GaCrP (P-62m)

This crystal was built from TiCrP (P-62m) by replacing Ti by Ga.

The geometry is from PBEsol (VASP, 500 eV cutoff) under symmetry constraints. Single-point runs followed with LAK (VASP) and LDA (GPAW). Values from the machine-learned potential PET-OMat-S follow a separate relaxation.

Computing times, on virtual CPUs of a shared server
Method | k-points | One run
PBEsol (VASP) | 6×6×11 | not given
LDA (GPAW) | 6×6×11 | 3.8 min on 2 CPUs
LAK (VASP) | 6×6×11 | not given
PET-OMat-S | n/a | under 1 s on 1 CPU
One run is the wall time to compute the 9-atom cell from scratch, at fixed geometry with those k-points, plus any analysis of its bands, orbitals and charges, which differs between methods.

The density of states is a broadened average over interpolated bands, and can be 20% or more from the value at the Fermi level itself. The formation energy's elemental references include orthorhombic P. The spins were started parallel, and another order may lie lower.

The crystal is hexagonal (P-62m). Its primitive cell in extended XYZ format, in Å:
9
Lattice="6.3501 0 0 -3.1751 5.4994 0 0 0 3.2897" pbc="T T T"
P 3.175 1.833 0
P 0 3.666 0
P 0 0 1.645
Ga 1.243 2.153 1.645
Ga 3.864 0 1.645
Ga -1.932 3.346 1.645
Cr -0.839 1.453 0
Cr 1.678 0 0
Cr 2.336 4.046 0

At 0 K, PET-OMat-S finds no imaginary vibration in a supercell of 18 atoms.

Formation energy (eV/atom): PBEsol gives −0.086, PET-OMat-S gives −0.055
Spin moment per atom (μB): PBEsol gives 0.15, LAK gives 0.56, LDA gives 0.00
Volume per atom (Å³): PBEsol gives 12.76, PET-OMat-S gives 13.22
Bulk modulus (GPa): PET-OMat-S gives 146
Density of states at E_F (states/eV per atom): PBEsol gives 0.78, LAK gives 0.51, LDA gives 0.83

It has no band gap in PBEsol, and the states at the Fermi level are mainly Cr d.